Relaxed structures: ScSbTe3

In a sheet of ScSbTe3, every Te atom was replaced by S or Se. Each began in the structure of ScSbTe3, and the atoms and the in-plane lattice relaxed within its symmetry.

A sheet of ScSbS3, relaxed in PBEsol (VASP):
5
Lattice="3.7785 0 0 -1.8892 3.2723 0 0 0 19.2478" pbc="T T F"
S 1.889 1.091 6.591
Sc 0 0 7.758
S 0 2.182 9.402
Sb 1.889 1.091 11.268
S 0 0 12.724

A sheet of ScSbS3, relaxed in r2SCAN (GPAW):
5
Lattice="3.8186 0 0 -1.9093 3.307 0 0 0 19.2478" pbc="T T F"
S 1.909 1.102 6.579
Sc 0 0 7.734
S 0 2.205 9.405
Sb 1.909 1.102 11.293
S 0 0 12.733

A sheet of ScSbSe3, relaxed in PBEsol (VASP):
5
Lattice="3.9198 0 0 -1.9599 3.3946 0 0 0 19.5805" pbc="T T F"
Se 1.96 1.132 6.561
Sc 0 0 7.849
Se 0 2.263 9.565
Sb 1.96 1.132 11.51
Se 0 0 13.072
